Cu4Cd2Ge2SeSTe6 (Cm)

Cu4Cd2Ge2SeSTe6 was built from Cu2CdGeSeTe3 (Cm) by replacing 50% of the Se by S in an ordered pattern.

Method
VASP relaxed the cell in HSE06, with PBE PAW potentials (S, Cu, Ge_d, Se, Cd, Te_GW), a 500 eV cutoff, Gaussian smearing of 0.1 eV, 25% exact exchange screened at 0.2 1/Å, and energies, forces and stresses corrected to twice the k-points along each axis by r2SCAN's change. A copy was also relaxed with r2SCAN (VASP) and the machine-learned potential MACE-MPA-0.

Computing times, on virtual CPUs of a shared Intel Xeon server
Method | k-points | One run
HSE06 (VASP) | 2×2×2 | 12 min on 16 CPUs
r2SCAN (VASP) | 5×5×4 | 9.1 min on 16 CPUs
v2-sregTM (VASP) | 5×5×4 | 5.3 min on 12 CPUs
MACE-MPA-0 | n/a | under 1 s on 1 CPU
One run is the wall time to compute the 16-atom cell from scratch, at fixed geometry with those k-points, plus any analysis of its bands, orbitals and charges, which differs between methods. Semilocal runs correct the energies, forces and stresses of HSE06 (VASP) for a coarse k-mesh, and a single run's time leaves them out.

Spin-orbit coupling is left out of the properties listed below, though the crystal holds Te. The formation energy's elemental references include the S8 molecule. The HSE06 k-mesh is coarse, which can put its gap about 0.05 eV off.

Structure
The crystal is monoclinic (Cm). Its primitive cell in extended XYZ format, in Å:
16
Lattice="0.0773 -4.3026 5.8577 0.0773 4.3026 5.8577 -8.5446 0 -0.0351" pbc="T T T"
Cu -4.207 2.035 5.815
Cu 0.056 -2.38 5.953
Cu -4.207 -2.035 5.815
Cu 0.056 2.38 5.953
Ge -1.948 0 2.797
Ge -6.193 0 8.653
S -0.148 0 1.385
Se -4.305 0 7.156
Cd -6.472 0 2.763
Cd -2.061 0 8.634
Te -4.043 0 1.218
Te -8.232 0 7.03
Te -6.363 -2.285 4.427
Te -2.034 2.026 4.434
Te -6.363 2.285 4.427
Te -2.034 -2.026 4.434

Properties
Property | HSE06 | r2SCAN | MACE-MPA-0
Band gap (eV) | 0.79 | 0.14 | n/a
Formation energy (eV/atom) | −0.336 | −0.277 | −0.247
Volume per atom (Å³) | 26.92 | 26.72 | 27.79
Bulk modulus (GPa) | n/a | n/a | 44

In HSE06 the valence edge is mainly Te p and Cu d.

Stability
At 0 K, MACE-MPA-0 finds no imaginary vibration at the zone centre.